Crystal record: Tb3Ni2SnGe2 (Cmcm)

The starting structure is that of Er3Ru2Ge3 (Cmcm), with Er replaced by Tb, Ru replaced by Ni, and the Ge on one of its sites replaced by Sn.

VASP relaxed the atoms and the lattice in PBE, with PBE PAW potentials (Ni_pv, Ge_d, Sn_d, Tb_3), a 520 eV cutoff, Gaussian smearing of 0.1 eV and 7×7×2 k-points along the computed cell's own vectors. The spins are collinear and spin–orbit coupling is left out, so no moment has an orbital part. An atom's moment is the part within a sphere round it, so the atoms' moments needn't add up to the cell's.

Computing times, on virtual CPUs of a shared server
Method | k-points | Work | Runs | Total CPU time
PBE (VASP) | 7×7×2 | 1 cell of 16 atoms, relaxed | 4 | 5.3 h
A total includes any relaxation, mostly from another method's geometry, and further runs for band edges, spin states, other properties or references, whose cells and meshes can differ.

The 4f electrons of Tb are frozen in the core, as in Tb³⁺, so no computed moment includes theirs. By Hund's rules the free ion has 9 μB, from spin and orbit together, and a crystal's field can lower that. The PBE formation energy is against the pure elements, each relaxed by the same method, and has no fitted corrections. In a test on known compounds, such values lay typically 0.05 eV per atom from measured enthalpies, and over 0.18 in one case of ten. It doesn't show whether the crystal is stable against other compounds.

The crystal is orthorhombic, Cmcm (No. 63), with a = 4.299 Å, b = 10.569 Å, c = 14.436 Å. These and the sites are of the conventional cell, and the computed one has 16 atoms.

Element | Site | Position | Spin moment in PBE, without the 4f electrons of Tb (μB)
Ni | 8f | 0, 0.1964, 0.5948 | 0.00
Ge | 8f | 0, 0.3769, 0.0406 | 0.00
Sn | 4c | 0, 0.6646, 1/4 | 0.00
Tb | 8f | 0, 0.0889, 0.1018 | 0.00
Tb | 4c | 0, 0.3702, 1/4 | 0.00

Property | Method and value
Net spin moment of the 16-atom cell, without the 4f electrons of Tb | PBE gives 0.00 μB
Formation energy | PBE gives −0.748 eV/atom
Volume | PBE gives 20.50 Å³ per atom

In PBE the state given has no atom with a moment of 0.1 μB or more, and no gap or one of under 0.1 eV. Its spins started with sizes of 1.5 μB on Ni. The crystal was first relaxed from a start with parallel spins, and two other patterns of signs were then tried at that geometry. Both ended with much the same moments as the first. An order that wasn't tried may lie lower. The relaxation kept the symmetry of the atoms and their starting spins. Any distortions of under 0.02 Å were then averaged out.